Relaxed structures: CdO

In CdO, every Cd atom was replaced by Mg, Cu or Hg. Each began in the structure of CdO, and the atoms and the lattice relaxed within its symmetry.

CuO (R3m), relaxed in HSE06:
{"group": "R3m", "cell": {"a": 3.103, "c": 24.161}, "sites": [["Cu", "3a", 0, 0, 0.5532], ["Cu", "3a", 0, 0, 0.7756], ["Cu", "3a", 0, 0, 0.998], ["O", "3a", 0, 0, 0.4735], ["O", "3a", 0, 0, 0.6953], ["O", "3a", 0, 0, 0.9182]]}

HgO (R3m), relaxed in CAM-B3LYP:
{"group": "R3m", "cell": {"a": 3.721, "c": 26.476}, "sites": [["Hg", "3a", 0, 0, 0.2205], ["Hg", "3a", 0, 0, 0.4427], ["Hg", "3a", 0, 0, 0.9985], ["O", "3a", 0, 0, 0.0859], ["O", "3a", 0, 0, 0.3084], ["O", "3a", 0, 0, 0.5301]]}

HgO (R3m), held on the lattice of CdO, relaxed in PBEsol:
{"group": "R3m", "cell": {"a": 3.6, "c": 25.841}, "sites": [["Hg", "3a", 0, 0, 0.0012], ["Hg", "3a", 0, 0, 0.5567], ["Hg", "3a", 0, 0, 0.7788], ["O", "3a", 0, 0, 0.4703], ["O", "3a", 0, 0, 0.692], ["O", "3a", 0, 0, 0.9147]]}
